Trigonal Zr2W2C3 from first principles

The starting structure is that of Nb4C3 (R-3m), with Nb replaced by equal parts of Zr and W in one ordered arrangement.

r2SCAN: meta-GGA DFT (our DFT code), gave the structure
PBEsol: plane-wave DFT (our DFT code), relaxed for itself
PET-OMat-S: machine-learned potential, relaxed for itself

Computing times, on virtual CPUs of a shared AMD EPYC server
Method | k-points | One run
r2SCAN (our DFT code) | 13×13×13 | 55 s on 1 CPU
PBEsol (our DFT code) | 13×13×13 | 56 s on 1 CPU
MS-B86bl (VASP) | 13×13×13 | not given
r2SCAN+rVV10 (VASP) | 13×13×13 | not given
HSE06 (our DFT code) | 11×11×11 | 44 s on 12 CPUs
HISS (our DFT code) | 11×11×11 | 46 s on 12 CPUs
PET-OMat-S | n/a | under 1 s on 1 CPU
One run is the wall time to compute the 7-atom cell from scratch, at fixed geometry with those k-points, plus any analysis of its bands, orbitals and charges, which differs between methods.

The formation energy's elemental references include diamond-cubic C. The resistivity is only the part that phonons cause in a perfect, ordered crystal, by the Boltzmann equation with harmonic phonons and no thermal expansion. In tests, half of 74 compounds measured 1.1 to 2 times r2SCAN's value, or 1.2 to 2.1 times PBEsol's, in part from their defects. A quarter measured more, carbides often several times as much, and a few about a third less than was computed. Spin-orbit coupling is left out, and can matter with W: in tests with Ta, W, Re, Ir and Pt, leaving it out put the resistivity 4 to 36% low. The mean over directions is the inverse of the mean conductivity, and is near a polycrystal's value.

The crystal is trigonal (R-3m). Its primitive cell in extended XYZ format, in Å:
7
Lattice="-3.1613 0 0 1.5806 -2.7378 0 1.5806 0.9126 10.2439" pbc="T T T"
C 0 0 7.39
C 0 0 0
C 0 -1.825 2.854
Zr -1.581 -0.913 1.38
Zr 1.581 -0.913 8.864
W 0 0 3.956
W 0 -1.825 6.288

At 0 K, r2SCAN finds no imaginary vibration in a supercell of 875 atoms.

Method | Formation energy (eV/atom) | Volume per atom (Å³) | Resistivity from phonons at 300 K (mean over directions), in μΩ cm | Bulk modulus (GPa)
r2SCAN | −0.597 | 12.67 | 60.1 | n/a
PBEsol | −0.560 | 12.41 | 51.1 | 279
PET-OMat-S | −0.518 | 12.85 | n/a | 246

It has no band gap in r2SCAN, and the states at the Fermi level are mainly W d and Zr d. It has none in HSE06 or HISS either.